Relaxed structures: GaN

In GaN, a fraction x of the N atoms was replaced by P. Every composition used one cell of 8 atoms with 4 of these sites, and the atoms and the lattice relaxed.

Ga4P3N (P3m1), relaxed in PBE:
{"group": "P3m1", "cell": {"a": 3.737, "c": 12.265}, "sites": [["Ga", "1b", "1/3", "2/3", 0.0255], ["Ga", "1b", "1/3", "2/3", 0.4943], ["Ga", "1c", "2/3", "1/3", 0.2293], ["Ga", "1c", "2/3", "1/3", 0.7592], ["N", "1b", "1/3", "2/3", 0.1867], ["P", "1b", "1/3", "2/3", 0.6882], ["P", "1c", "2/3", "1/3", 0.4242], ["P", "1c", "2/3", "1/3", 0.9526]]}
